Relaxed structures: HfMn8Al3

In HfMn8Al3, one Al atom in 9 (next to 3 Al, 1 Hf and 12 Mn) was replaced by Zn, In or Sn. All runs used one cell of 36 atoms, in which the atoms and the lattice relaxed.

HfMn8Al3 (P3m1), spin-polarized, relaxed in r2SCAN+rVV10 (doubtful):
{"group": "P3m1", "cell": {"a": 4.977, "c": 7.663}, "sites": [["Al", "1a", 0, 0, 0.3712], ["Al", "1c", "2/3", "1/3", 0.5031], ["Al", "1c", "2/3", "1/3", 0.8678], ["Hf", "1a", 0, 0, 0.002], ["Mn", "1b", "1/3", "2/3", 0.4324], ["Mn", "1b", "1/3", "2/3", 0.9294], ["Mn", "3d", 0.1596, 0.3192, 0.6794], ["Mn", "3d", 0.5069, 0.0138, 0.1872]]}

Zn substituting for Al (next to 3 Al, 1 Hf and 12 Mn) in HfMn8Al3 (P3m1), 1 in 9, spin-polarized, relaxed in r2SCAN (doubtful):
{"group": "P31m", "cell": {"a": 8.742, "c": 7.892}, "sites": [["Al", "2b", "1/3", "2/3", 0.6223], ["Al", "3c", 0, 0.3205, 0.4953], ["Al", "3c", 0, 0.3262, 0.1335], ["Hf", "1a", 0, 0, 0.003], ["Hf", "2b", "1/3", "2/3", 0.0067], ["Mn", "3c", 0, 0.4877, 0.8146], ["Mn", "3c", 0, 0.6265, 0.5654], ["Mn", "3c", 0, 0.6506, 0.0676], ["Mn", "3c", 0, 0.8339, 0.3282], ["Mn", "6d", 0.1657, 0.3375, 0.8104], ["Mn", "6d", 0.1701, 0.6639, 0.3191], ["Zn", "1a", 0, 0, 0.631]]}

Zn substituting for Al (next to 3 Al, 1 Hf and 12 Mn) in HfMn8Al3 (P3m1), 1 in 9, spin-polarized, relaxed in PBEsol:
{"group": "P31m", "cell": {"a": 8.096, "c": 7.725}, "sites": [["Al", "2b", "1/3", "2/3", 0.3733], ["Al", "3c", 0, 0.33, 0.4983], ["Al", "3c", 0, 0.3335, 0.8642], ["Hf", "1a", 0, 0, 0.0021], ["Hf", "2b", "1/3", "2/3", 0.9988], ["Mn", "3c", 0, 0.4875, 0.191], ["Mn", "3c", 0, 0.6642, 0.4311], ["Mn", "3c", 0, 0.6673, 0.9297], ["Mn", "3c", 0, 0.8409, 0.682], ["Mn", "6d", 0.1615, 0.3352, 0.1898], ["Mn", "6d", 0.1743, 0.6668, 0.6786], ["Zn", "1a", 0, 0, 0.372]]}

In substituting for Al (next to 3 Al, 1 Hf and 12 Mn) in HfMn8Al3 (P3m1), 1 in 9, spin-polarized, relaxed in r2SCAN (doubtful: the cells may be in different spin or electronic states, so their differences needn't come from the stated change):
{"group": "P31m", "cell": {"a": 8.95, "c": 8.403}, "sites": [["Al", "2b", "1/3", "2/3", 0.6323], ["Al", "3c", 0, 0.3328, 0.1226], ["Al", "3c", 0, 0.3384, 0.4997], ["Hf", "1a", 0, 0, 0.007], ["Hf", "2b", "1/3", "2/3", 0.0046], ["In", "1a", 0, 0, 0.6306], ["Mn", "3c", 0, 0.4981, 0.8212], ["Mn", "3c", 0, 0.6569, 0.5675], ["Mn", "3c", 0, 0.6696, 0.064], ["Mn", "3c", 0, 0.8341, 0.3188], ["Mn", "6d", 0.1667, 0.3367, 0.8156], ["Mn", "6d", 0.1696, 0.6702, 0.3161]]}

In substituting for Al (next to 3 Al, 1 Hf and 12 Mn) in HfMn8Al3 (P3m1), 1 in 9, spin-polarized, relaxed in PBEsol:
{"group": "P31m", "cell": {"a": 8.124, "c": 7.76}, "sites": [["Al", "2b", "1/3", "2/3", 0.6269], ["Al", "3c", 0, 0.3346, 0.1357], ["Al", "3c", 0, 0.3365, 0.4986], ["Hf", "1a", 0, 0, 0.0017], ["Hf", "2b", "1/3", "2/3", 0.0021], ["In", "1a", 0, 0, 0.6267], ["Mn", "3c", 0, 0.4847, 0.8091], ["Mn", "3c", 0, 0.6604, 0.5696], ["Mn", "3c", 0, 0.6675, 0.0699], ["Mn", "3c", 0, 0.8391, 0.314], ["Mn", "6d", 0.1642, 0.339, 0.8128], ["Mn", "6d", 0.1748, 0.6669, 0.3214]]}

In substituting for Al (next to 3 Al, 1 Hf and 12 Mn) in HfMn8Al3 (P3m1), 1 in 9, spin-polarized, relaxed in r2SCAN+rVV10 (doubtful: the cells may be in different spin or electronic states, so their differences needn't come from the stated change):
{"group": "P31m", "cell": {"a": 8.917, "c": 8.371}, "sites": [["Al", "2b", "1/3", "2/3", 0.6326], ["Al", "3c", 0, 0.3328, 0.1232], ["Al", "3c", 0, 0.3382, 0.4995], ["Hf", "1a", 0, 0, 0.0065], ["Hf", "2b", "1/3", "2/3", 0.0045], ["In", "1a", 0, 0, 0.6305], ["Mn", "3c", 0, 0.4982, 0.8229], ["Mn", "3c", 0, 0.6552, 0.5675], ["Mn", "3c", 0, 0.6714, 0.064], ["Mn", "3c", 0, 0.8338, 0.3196], ["Mn", "6d", 0.1667, 0.3369, 0.8147], ["Mn", "6d", 0.1687, 0.6683, 0.3156]]}

Sn substituting for Al (next to 3 Al, 1 Hf and 12 Mn) in HfMn8Al3 (P3m1), 1 in 9, spin-polarized, relaxed in r2SCAN (doubtful):
{"group": "P31m", "cell": {"a": 8.567, "c": 7.898}, "sites": [["Al", "2b", "1/3", "2/3", 0.3815], ["Al", "3c", 0, 0.3345, 0.8693], ["Al", "3c", 0, 0.3424, 0.5009], ["Hf", "1a", 0, 0, 0.9965], ["Hf", "2b", "1/3", "2/3", 0.9905], ["Mn", "3c", 0, 0.4935, 0.1913], ["Mn", "3c", 0, 0.6642, 0.4311], ["Mn", "3c", 0, 0.6662, 0.9319], ["Mn", "3c", 0, 0.8308, 0.6798], ["Mn", "6d", 0.1689, 0.3444, 0.1861], ["Mn", "6d", 0.1703, 0.6698, 0.6799], ["Sn", "1a", 0, 0, 0.3679]]}

Sn substituting for Al (next to 3 Al, 1 Hf and 12 Mn) in HfMn8Al3 (P3m1), 1 in 9, spin-polarized, relaxed in PBEsol:
{"group": "P31m", "cell": {"a": 8.125, "c": 7.759}, "sites": [["Al", "2b", "1/3", "2/3", 0.6268], ["Al", "3c", 0, 0.3345, 0.1355], ["Al", "3c", 0, 0.3403, 0.4982], ["Hf", "1a", 0, 0, 0.0033], ["Hf", "2b", "1/3", "2/3", 0.0011], ["Mn", "3c", 0, 0.4878, 0.8095], ["Mn", "3c", 0, 0.6633, 0.5691], ["Mn", "3c", 0, 0.6673, 0.0709], ["Mn", "3c", 0, 0.8395, 0.3164], ["Mn", "6d", 0.162, 0.338, 0.8121], ["Mn", "6d", 0.1751, 0.6673, 0.3207], ["Sn", "1a", 0, 0, 0.6277]]}

Sn substituting for Al (next to 3 Al, 1 Hf and 12 Mn) in HfMn8Al3 (P3m1), 1 in 9, spin-polarized, relaxed in r2SCAN+rVV10 (doubtful):
{"group": "P31m", "cell": {"a": 8.663, "c": 7.697}, "sites": [["Al", "2b", "1/3", "2/3", 0.6289], ["Al", "3c", 0, 0.3347, 0.132], ["Al", "3c", 0, 0.3416, 0.4937], ["Hf", "1a", 0, 0, 0.0046], ["Hf", "2b", "1/3", "2/3", 0.9977], ["Mn", "3c", 0, 0.4928, 0.8136], ["Mn", "3c", 0, 0.6616, 0.5675], ["Mn", "3c", 0, 0.6659, 0.0711], ["Mn", "3c", 0, 0.8383, 0.3174], ["Mn", "6d", 0.1623, 0.338, 0.8147], ["Mn", "6d", 0.1753, 0.6686, 0.3199], ["Sn", "1a", 0, 0, 0.6311]]}
